Relaxed structures: Ba2Cu2PAs

Biaxial strain was applied to Ba2Cu2PAs in the (10-10) plane. Positive strain is tensile. The atoms and the rest of the lattice relaxed, so that the only stress is the imposed one.

Ba2Cu2PAs (P-6m2), relaxed in PBEsol (VASP):
{"group": "P-6m2", "cell": {"a": 4.206, "c": 9.145}, "sites": [["As", "1d", "1/3", "2/3", 0.5], ["Ba", "2g", 0, 0, 0.2447], ["Cu", "1c", "1/3", "2/3", 0], ["Cu", "1f", "2/3", "1/3", 0.5], ["P", "1e", "2/3", "1/3", 0]]}

Ba2Cu2PAs (P-6m2), -3% biaxial strain in the (10-10) plane, relaxed in r2SCAN (VASP):
{"group": "Amm2", "cell": {"a": 8.94, "b": 4.14, "c": 7.533}, "sites": [["As", "2b", 0.5, 0, 0.3319], ["Ba", "4c", 0.2462, 0, 0.0008], ["Cu", "2a", 0, 0, 0.3324], ["Cu", "2b", 0.5, 0, 0.6632], ["P", "2a", 0, 0, 0.671]]}

Ba2Cu2PAs (P-6m2), -3% biaxial strain in the (10-10) plane, relaxed in PBEsol (VASP):
{"group": "Amm2", "cell": {"a": 8.871, "b": 4.079, "c": 7.431}, "sites": [["As", "2b", 0.5, 0, 0.332], ["Ba", "4c", 0.2452, 0, 0.0008], ["Cu", "2a", 0, 0, 0.3346], ["Cu", "2b", 0.5, 0, 0.6616], ["P", "2a", 0, 0, 0.6703]]}

Ba2Cu2PAs (P-6m2), -1.5% biaxial strain in the (10-10) plane, relaxed in r2SCAN (VASP):
{"group": "Amm2", "cell": {"a": 9.079, "b": 4.204, "c": 7.46}, "sites": [["As", "2b", 0.5, 0, 0.3327], ["Ba", "4c", 0.2462, 0, 0.0004], ["Cu", "2a", 0, 0, 0.3329], ["Cu", "2b", 0.5, 0, 0.6648], ["P", "2a", 0, 0, 0.6687]]}

Ba2Cu2PAs (P-6m2), -1.5% biaxial strain in the (10-10) plane, relaxed in PBEsol (VASP):
{"group": "Amm2", "cell": {"a": 9.008, "b": 4.142, "c": 7.356}, "sites": [["As", "2b", 0.5, 0, 0.3329], ["Ba", "4c", 0.245, 0, 0.0004], ["Cu", "2a", 0, 0, 0.3339], ["Cu", "2b", 0.5, 0, 0.6642], ["P", "2a", 0, 0, 0.6683]]}

Ba2Cu2PAs (P-6m2), +1.5% biaxial strain in the (10-10) plane, relaxed in r2SCAN (VASP):
{"group": "Amm2", "cell": {"a": 9.355, "b": 4.332, "c": 7.33}, "sites": [["As", "2b", 0.5, 0, 0.6662], ["Ba", "4c", 0.2458, 0, 0.0004], ["Cu", "2a", 0, 0, 0.6663], ["Cu", "2b", 0.5, 0, 0.3316], ["P", "2a", 0, 0, 0.335]]}

Ba2Cu2PAs (P-6m2), +1.5% biaxial strain in the (10-10) plane, relaxed in PBEsol (VASP):
{"group": "Amm2", "cell": {"a": 9.283, "b": 4.269, "c": 7.217}, "sites": [["As", "2b", 0.5, 0, 0.6664], ["Ba", "4c", 0.2443, 0, 0.0004], ["Cu", "2a", 0, 0, 0.6673], ["Cu", "2b", 0.5, 0, 0.3309], ["P", "2a", 0, 0, 0.3346]]}

Ba2Cu2PAs (P-6m2), +3% biaxial strain in the (10-10) plane, relaxed in r2SCAN (VASP):
{"group": "Amm2", "cell": {"a": 9.493, "b": 4.396, "c": 7.269}, "sites": [["As", "2b", 0.5, 0, 0.6659], ["Ba", "4c", 0.2454, 0, 0.0008], ["Cu", "2a", 0, 0, 0.6663], ["Cu", "2b", 0.5, 0, 0.3299], ["P", "2a", 0, 0, 0.3363]]}

Ba2Cu2PAs (P-6m2), +3% biaxial strain in the (10-10) plane, relaxed in PBEsol (VASP):
{"group": "Amm2", "cell": {"a": 9.42, "b": 4.332, "c": 7.158}, "sites": [["As", "2b", 0.5, 0, 0.6661], ["Ba", "4c", 0.2442, 0, 0.0007], ["Cu", "2a", 0, 0, 0.668], ["Cu", "2b", 0.5, 0, 0.3289], ["P", "2a", 0, 0, 0.3356]]}

Ba2Cu2PAs (P-6m2), +3% biaxial strain in the (10-10) plane, other dimensions held, relaxed in r2SCAN (VASP):
{"group": "Amm2", "cell": {"a": 9.493, "b": 4.396, "c": 7.393}, "sites": [["As", "2b", 0.5, 0, 0.6661], ["Ba", "4c", 0.2458, 0, 0.0006], ["Cu", "2a", 0, 0, 0.6655], ["Cu", "2b", 0.5, 0, 0.3316], ["P", "2a", 0, 0, 0.3356]]}

Ba2Cu2PAs (P-6m2), +3% biaxial strain in the (10-10) plane, other dimensions held, relaxed in PBEsol (VASP):
{"group": "Amm2", "cell": {"a": 9.42, "b": 4.332, "c": 7.284}, "sites": [["As", "2b", 0.5, 0, 0.6665], ["Ba", "4c", 0.2443, 0, 0.0005], ["Cu", "2a", 0, 0, 0.6666], ["Cu", "2b", 0.5, 0, 0.3309], ["P", "2a", 0, 0, 0.335]]}
